Relaxed structures: Ni3P

Films of Ni3P with (001) faces were cut to different thicknesses. Each has the bulk's composition, and bare surfaces. The in-plane lattice was held at the bulk's, and all atoms relaxed.

Ni3P (Cmcm), relaxed in r2SCAN:
{"group": "Cmcm", "cell": {"a": 3.351, "b": 7.789, "c": 6.581}, "sites": [["Ni", "4c", 0, 0.0569, 0.75], ["Ni", "8f", 0, 0.3563, 0.5588], ["P", "4c", 0, 0.2406, 0.25]]}

Ni3P (Cmcm), relaxed in PBEsol:
{"group": "Cmcm", "cell": {"a": 3.34, "b": 7.768, "c": 6.567}, "sites": [["Ni", "4c", 0, 0.057, 0.75], ["Ni", "8f", 0, 0.3566, 0.5589], ["P", "4c", 0, 0.2409, 0.25]]}

Ni3P (Cmcm), relaxed in r2SCAN+rVV10:
{"group": "Cmcm", "cell": {"a": 3.34, "b": 7.769, "c": 6.562}, "sites": [["Ni", "4c", 0, 0.0569, 0.75], ["Ni", "8f", 0, 0.3566, 0.5587], ["P", "4c", 0, 0.2407, 0.25]]}

The (001) surface of Ni3P (Cmcm), 6.6 Å film, relaxed in r2SCAN:
8
Lattice="4.2401 -0.0004 0 -1.3237 3.0782 0 0 0 18.7939" pbc="T T F"
Ni 0.276 1.942 6.706
P 1.85 0.795 7.618
Ni 2.523 2.909 7.894
Ni 0.386 1.99 9.06
Ni 2.53 1.088 9.734
Ni 0.394 0.169 10.9
P 1.067 2.282 11.176
Ni 2.641 1.136 12.087

The (001) surface of Ni3P (Cmcm), 6.6 Å film, relaxed in PBEsol:
8
Lattice="4.2277 0.0001 0 -1.3195 3.0685 0 0 0 18.7939" pbc="T T F"
Ni 0.265 1.932 6.704
P 1.836 0.79 7.624
Ni 2.513 2.898 7.894
Ni 0.383 1.983 9.06
Ni 2.525 1.086 9.734
Ni 0.395 0.17 10.9
P 1.072 2.279 11.17
Ni 2.644 1.137 12.089

The (001) surface of Ni3P (Cmcm), 6.6 Å film, relaxed in r2SCAN+rVV10:
8
Lattice="4.2278 -0.0001 0 -1.3197 3.0689 0 0 0 18.7939" pbc="T T F"
Ni 0.266 1.933 6.707
P 1.843 0.792 7.618
Ni 2.515 2.9 7.903
Ni 0.384 1.984 9.06
Ni 2.524 1.085 9.734
Ni 0.393 0.169 10.891
P 1.065 2.276 11.176
Ni 2.642 1.136 12.087

The (001) surface of Ni3P (Cmcm), 9.9 Å film, relaxed in r2SCAN:
12
Lattice="4.2401 -0.0004 0 -1.3237 3.0782 0 0 0 22.0775" pbc="T T F"
Ni 0.254 1.933 6.674
P 1.806 0.777 7.622
Ni 2.496 2.897 7.862
Ni 0.389 1.991 9.049
Ni 2.558 1.1 9.785
Ni 0.415 0.178 11.039
P 1.203 2.341 11.039
Ni 2.558 1.1 12.293
Ni 0.389 1.991 13.029
Ni 2.496 2.897 14.215
P 1.806 0.777 14.456
Ni 0.254 1.933 15.404

The (001) surface of Ni3P (Cmcm), 9.9 Å film, relaxed in PBEsol:
12
Lattice="4.2277 0.0001 0 -1.3195 3.0685 0 0 0 22.0775" pbc="T T F"
Ni 0.247 1.924 6.678
P 1.802 0.775 7.63
Ni 2.491 2.889 7.871
Ni 0.388 1.985 9.051
Ni 2.555 1.099 9.787
Ni 0.416 0.179 11.039
P 1.2 2.334 11.039
Ni 2.555 1.099 12.291
Ni 0.388 1.985 13.027
Ni 2.491 2.889 14.207
P 1.802 0.775 14.448
Ni 0.247 1.924 15.399

The (001) surface of Ni3P (Cmcm), 9.9 Å film, relaxed in r2SCAN+rVV10:
12
Lattice="4.2278 -0.0001 0 -1.3197 3.0689 0 0 0 22.0775" pbc="T T F"
Ni 0.247 1.924 6.679
P 1.803 0.776 7.626
Ni 2.491 2.889 7.876
Ni 0.388 1.985 9.052
Ni 2.553 1.098 9.788
Ni 0.414 0.178 11.039
P 1.2 2.334 11.039
Ni 2.553 1.098 12.29
Ni 0.388 1.985 13.025
Ni 2.491 2.889 14.201
P 1.803 0.776 14.451
Ni 0.247 1.924 15.398

The (001) surface of Ni3P (Cmcm), 13.1 Å film, relaxed in r2SCAN:
16
Lattice="4.2401 -0.0004 0 -1.3237 3.0782 0 0 0 25.3612" pbc="T T F"
Ni 0.266 1.938 6.675
P 1.824 0.784 7.618
Ni 2.509 2.903 7.864
Ni 0.399 1.995 9.044
Ni 2.567 1.104 9.779
Ni 0.415 0.179 11.025
P 1.204 2.342 11.04
Ni 2.552 1.097 12.292
Ni 0.364 1.98 13.069
P 1.712 0.736 14.321
Ni 2.501 2.899 14.336
Ni 0.349 1.974 15.582
Ni 2.517 1.082 16.317
Ni 0.407 0.175 17.497
P 1.092 2.293 17.743
Ni 2.651 1.14 18.687

The (001) surface of Ni3P (Cmcm), 13.1 Å film, relaxed in PBEsol:
16
Lattice="4.2277 0.0001 0 -1.3195 3.0685 0 0 0 25.3612" pbc="T T F"
Ni 0.253 1.927 6.682
P 1.813 0.78 7.629
Ni 2.499 2.893 7.875
Ni 0.394 1.987 9.05
Ni 2.559 1.101 9.784
Ni 0.414 0.178 11.032
P 1.198 2.333 11.043
Ni 2.547 1.095 12.292
Ni 0.362 1.973 13.069
P 1.71 0.736 14.318
Ni 2.494 2.89 14.329
Ni 0.349 1.968 15.577
Ni 2.514 1.081 16.311
Ni 0.409 0.176 17.487
P 1.095 2.289 17.732
Ni 2.656 1.142 18.679

The (001) surface of Ni3P (Cmcm), 13.1 Å film, relaxed in r2SCAN+rVV10:
16
Lattice="4.2278 -0.0001 0 -1.3197 3.0689 0 0 0 25.3612" pbc="T T F"
Ni 0.256 1.928 6.684
P 1.819 0.782 7.626
Ni 2.503 2.894 7.882
Ni 0.396 1.988 9.052
Ni 2.561 1.101 9.786
Ni 0.414 0.178 11.031
P 1.2 2.334 11.044
Ni 2.547 1.095 12.294
Ni 0.362 1.974 13.068
P 1.708 0.735 14.317
Ni 2.494 2.891 14.331
Ni 0.348 1.968 15.575
Ni 2.512 1.08 16.309
Ni 0.406 0.174 17.48
P 1.089 2.287 17.735
Ni 2.652 1.14 18.677

The (001) surface of Ni3P (Cmcm), 16.4 Å film, relaxed in r2SCAN:
20
Lattice="4.2401 -0.0004 0 -1.3237 3.0782 0 0 0 28.6449" pbc="T T F"
Ni 0.257 1.934 6.668
P 1.812 0.779 7.614
Ni 2.5 2.899 7.855
Ni 0.392 1.992 9.041
Ni 2.561 1.101 9.776
Ni 0.409 0.176 11.026
P 1.197 2.338 11.034
Ni 2.547 1.095 12.287
Ni 0.362 1.979 13.062
P 1.715 0.738 14.322
Ni 2.504 2.901 14.322
Ni 0.362 1.979 15.583
Ni 2.547 1.095 16.358
Ni 0.409 0.176 17.618
P 1.197 2.338 17.611
Ni 2.561 1.101 18.869
Ni 0.392 1.992 19.604
Ni 2.5 2.899 20.789
P 1.812 0.779 21.031
Ni 0.257 1.934 21.977

The (001) surface of Ni3P (Cmcm), 16.4 Å film, relaxed in PBEsol:
20
Lattice="4.2277 0.0001 0 -1.3195 3.0685 0 0 0 28.6449" pbc="T T F"
Ni 0.248 1.924 6.68
P 1.806 0.777 7.629
Ni 2.493 2.89 7.871
Ni 0.39 1.986 9.05
Ni 2.556 1.099 9.785
Ni 0.41 0.176 11.036
P 1.193 2.331 11.041
Ni 2.543 1.094 12.291
Ni 0.361 1.973 13.065
P 1.715 0.737 14.322
Ni 2.498 2.892 14.322
Ni 0.361 1.973 15.579
Ni 2.543 1.094 16.354
Ni 0.41 0.176 17.609
P 1.193 2.331 17.604
Ni 2.556 1.099 18.86
Ni 0.39 1.986 19.595
Ni 2.493 2.89 20.774
P 1.806 0.777 21.015
Ni 0.248 1.924 21.965

The (001) surface of Ni3P (Cmcm), 16.4 Å film, relaxed in r2SCAN+rVV10:
20
Lattice="4.2278 -0.0001 0 -1.3197 3.0689 0 0 0 28.6449" pbc="T T F"
Ni 0.249 1.925 6.683
P 1.809 0.778 7.627
Ni 2.494 2.891 7.878
Ni 0.39 1.986 9.053
Ni 2.555 1.099 9.788
Ni 0.408 0.176 11.036
P 1.194 2.331 11.043
Ni 2.542 1.093 12.293
Ni 0.36 1.973 13.065
P 1.712 0.736 14.322
Ni 2.498 2.892 14.322
Ni 0.36 1.973 15.58
Ni 2.542 1.093 16.352
Ni 0.408 0.176 17.609
P 1.194 2.331 17.602
Ni 2.555 1.099 18.857
Ni 0.39 1.986 19.592
Ni 2.494 2.891 20.767
P 1.809 0.778 21.018
Ni 0.249 1.925 21.962
